Relaxed structures: In2PSb

One point defect at a time was put into In2PSb: In vacancy (next to 1 P and 3 Sb); P-on-In antisite (next to 1 P and 3 Sb). The perfect cell has 36 atoms. Its lattice was held, and the atoms relaxed.

A neutral In vacancy (next to 1 P and 3 Sb) in In2PSb (P3m1), 36-atom cell, relaxed in r2SCAN (VASP):
{"group": "R3m", "cell": {"a": 13.174, "c": 21.778}, "sites": [["In", "3a", 0, 0, 0.2173], ["In", "3a", 0, 0, 0.5446], ["In", "9b", 0.1055, 0.2111, 0.7299], ["In", "9b", 0.1079, 0.554, 0.0634], ["In", "9b", 0.1095, 0.2189, 0.0594], ["In", "18c", 0.0033, 0.3251, 0.8812], ["P", "3a", 0, 0, 0.1004], ["P", "3a", 0, 0, 0.4278], ["P", "3a", 0, 0, 0.7748], ["P", "18c", 0.0002, 0.3357, 0.4296], ["Sb", "9b", 0.0872, 0.1745, 0.9286], ["Sb", "9b", 0.108, 0.554, 0.9323], ["Sb", "9b", 0.1102, 0.5551, 0.2651]]}

A neutral In vacancy (next to 1 P and 3 Sb) in In2PSb (P3m1), 36-atom cell, relaxed in LDA (CP2K):
{"group": "R3m", "cell": {"a": 13.003, "c": 21.496}, "sites": [["In", "3a", 0, 0, 0.2168], ["In", "3a", 0, 0, 0.5448], ["In", "9b", 0.1053, 0.2106, 0.7308], ["In", "9b", 0.1078, 0.5539, 0.0636], ["In", "9b", 0.1096, 0.2192, 0.0581], ["In", "18c", 0.0043, 0.3254, 0.8814], ["P", "3a", 0, 0, 0.0994], ["P", "3a", 0, 0, 0.4276], ["P", "3a", 0, 0, 0.7788], ["P", "18c", 0.0025, 0.3336, 0.7628], ["Sb", "9b", 0.0864, 0.1728, 0.9272], ["Sb", "9b", 0.1078, 0.5539, 0.9324], ["Sb", "9b", 0.1101, 0.5551, 0.2657]]}

A neutral P-on-In antisite (next to 1 P and 3 Sb) in In2PSb (P3m1), 36-atom cell, relaxed in r2SCAN (VASP):
{"group": "R3m", "cell": {"a": 13.174, "c": 21.778}, "sites": [["In", "3a", 0, 0, 0.2175], ["In", "3a", 0, 0, 0.5458], ["In", "9b", 0.109, 0.2181, 0.7267], ["In", "9b", 0.1101, 0.555, 0.0619], ["In", "9b", 0.1108, 0.2217, 0.0656], ["In", "18c", 0.005, 0.3381, 0.5473], ["P", "3a", 0, 0, 0.0997], ["P", "3a", 0, 0, 0.4283], ["P", "3a", 0, 0, 0.7587], ["P", "3a", 0, 0, 0.8864], ["P", "18c", 0.0008, 0.3317, 0.7628], ["Sb", "9b", 0.104, 0.208, 0.9344], ["Sb", "9b", 0.1085, 0.5543, 0.9312], ["Sb", "9b", 0.1109, 0.2218, 0.5967]]}

A neutral P-on-In antisite (next to 1 P and 3 Sb) in In2PSb (P3m1), 36-atom cell, relaxed in PBEsol (VASP):
{"group": "R3m", "cell": {"a": 13.104, "c": 21.661}, "sites": [["In", "3a", 0, 0, 0.2163], ["In", "3a", 0, 0, 0.5464], ["In", "9b", 0.1104, 0.2207, 0.7289], ["In", "9b", 0.1106, 0.5553, 0.0623], ["In", "9b", 0.1106, 0.2212, 0.0643], ["In", "18c", 0.0041, 0.3369, 0.5476], ["P", "3a", 0, 0, 0.0985], ["P", "3a", 0, 0, 0.4287], ["P", "3a", 0, 0, 0.7633], ["P", "3a", 0, 0, 0.8791], ["P", "18c", 0.0002, 0.3326, 0.7628], ["Sb", "9b", 0.1036, 0.2072, 0.9321], ["Sb", "9b", 0.1094, 0.5547, 0.9316], ["Sb", "9b", 0.1106, 0.2212, 0.5984]]}

A neutral P-on-In antisite (next to 1 P and 3 Sb) in In2PSb (P3m1), 36-atom cell, relaxed in LDA (CP2K):
{"group": "R3m", "cell": {"a": 13.003, "c": 21.496}, "sites": [["In", "3a", 0, 0, 0.2163], ["In", "3a", 0, 0, 0.5466], ["In", "9b", 0.1104, 0.2208, 0.7289], ["In", "9b", 0.1106, 0.2213, 0.0638], ["In", "9b", 0.1107, 0.5553, 0.062], ["In", "18c", 0.0038, 0.3364, 0.5478], ["P", "3a", 0, 0, 0.0983], ["P", "3a", 0, 0, 0.4287], ["P", "3a", 0, 0, 0.7643], ["P", "3a", 0, 0, 0.8796], ["P", "18c", 0.0002, 0.3327, 0.7628], ["Sb", "9b", 0.1043, 0.2087, 0.9319], ["Sb", "9b", 0.1096, 0.5548, 0.9315], ["Sb", "9b", 0.1106, 0.2211, 0.5985]]}
